Relaxed structures: Ag2CuSn

Biaxial strain was applied to Ag2CuSn in the (001) plane. Positive strain is tensile. Indices refer to the conventional cell of the ordered crystal (Pmn21). The atoms and the rest of the lattice relaxed, so that the only stress is the imposed one.

Ag2CuSn (Pmn21), -1.2% biaxial strain in the (001) plane, relaxed in PBEsol (VASP):
{"group": "Pmn2_1", "cell": {"a": 4.567, "b": 4.926, "c": 5.916}, "sites": [["Ag", "2a", 0, 0.1581, 0.2511], ["Ag", "2a", 0, 0.6769, 0.5001], ["Cu", "2a", 0, 0.1716, 0.7483], ["Sn", "2a", 0, 0.6778, 0.0004]]}

Ag2CuSn (Pmn21), -2.4% biaxial strain in the (001) plane, relaxed in PBEsol (VASP):
{"group": "Pmn2_1", "cell": {"a": 4.512, "b": 4.866, "c": 6.05}, "sites": [["Ag", "2a", 0, 0.1609, 0.251], ["Ag", "2a", 0, 0.6788, 0.4997], ["Cu", "2a", 0, 0.1743, 0.7484], ["Sn", "2a", 0, 0.6818, 0.0008]]}

Ag2CuSn (Pmn21), -3.6% biaxial strain in the (001) plane, relaxed in PBEsol (VASP):
{"group": "Pmn2_1", "cell": {"a": 4.456, "b": 4.806, "c": 6.177}, "sites": [["Ag", "2a", 0, 0.1637, 0.2504], ["Ag", "2a", 0, 0.681, 0.4992], ["Cu", "2a", 0, 0.1776, 0.7494], ["Sn", "2a", 0, 0.6852, 0.0009]]}

Ag2CuSn (Pmn21), -3.6% biaxial strain in the (001) plane, other dimensions held, relaxed in PBEsol (VASP):
{"group": "Pmn2_1", "cell": {"a": 4.456, "b": 4.806, "c": 5.823}, "sites": [["Ag", "2a", 0, 0.1598, 0.2509], ["Ag", "2a", 0, 0.6768, 0.5], ["Cu", "2a", 0, 0.1741, 0.7487], ["Sn", "2a", 0, 0.679, 0.0004]]}
